Cubic Mn12Al3Ga from first principles

This crystal was modelled from Fe3Ga (Pm-3m) by replacing Fe by Mn, then replacing 75% of the Ga by Al in an ordered pattern.

Method
VASP relaxed the cell in PBEsol, with PBE PAW potentials (Al, Mn_pv, Ga_d), a 500 eV cutoff, Gaussian smearing of 0.1 eV.

Computing times, on virtual CPUs of a shared Intel Xeon server
Method | k-points | One run
PBEsol (VASP) | 6×6×6 | not given
PBEsol+DMFT (w2dynamics) | 8×8×8 | 7.9 min on 8 CPUs
One run is the wall time to compute the 16-atom cell from scratch, at fixed geometry with those k-points, plus any analysis of its bands, orbitals and charges, which differs between methods. DMFT's k-points and times are for primitive cells, which can have fewer atoms, and one run covers its bands and all the iterations of its loop.

The formation energy's elemental references include antiferromagnetic fcc Mn. The orbital moments come from the runs for the magnetic anisotropy, which add spin-orbit coupling to each method's collinear density on a finer k-mesh than the one listed (in the first method, 9×9×9), with the spins along a cube axis. The element is Mn. Such a moment is a mean over its atoms, is positive along an atom's spin, and counts only what lies near the atom, in a way that differs between programs. In tests, PBEsol's were about right for Ni, but 25 to 40% below the measured ones for Fe and Co. The density of states is a broadened average over interpolated bands, and can be 20% or more from the value at the Fermi level itself. The spins were started parallel, and another order may lie lower.

Structure
{"space_group": "Im-3m (No. 229)", "abc_angstrom": [7.181, 7.181, 7.181], "angles": [90, 90, 90], "sites": [["Mn", "24h", 0, 0.2498, 0.2498], ["Al", "6b", 0, 0, 0.5], ["Ga", "2a", 0, 0, 0]]}

Properties
Property | PBEsol
Formation energy (eV/atom) | −0.003
Spin moment per atom (μB) | 1.12
Volume per atom (Å³) | 11.57
Orbital moment of the most magnetic element (μB) | 0.009
Density of states within 0.4 eV of E_F (states/eV per atom) | 1.36

It has no band gap in PBEsol, and the states at the Fermi level are mainly Mn d. Dynamical mean-field theory (PBEsol+DMFT in w2dynamics; U = 6 eV and J = 0.76 eV on Mn d) describes the paramagnet at 600 K. Such results depend on U and J. The paramagnet is a bad metal, in which d electrons of Mn scatter too strongly to form quasiparticles, so it has no mass enhancement. It has unscreened d moments of up to 1.9 μB.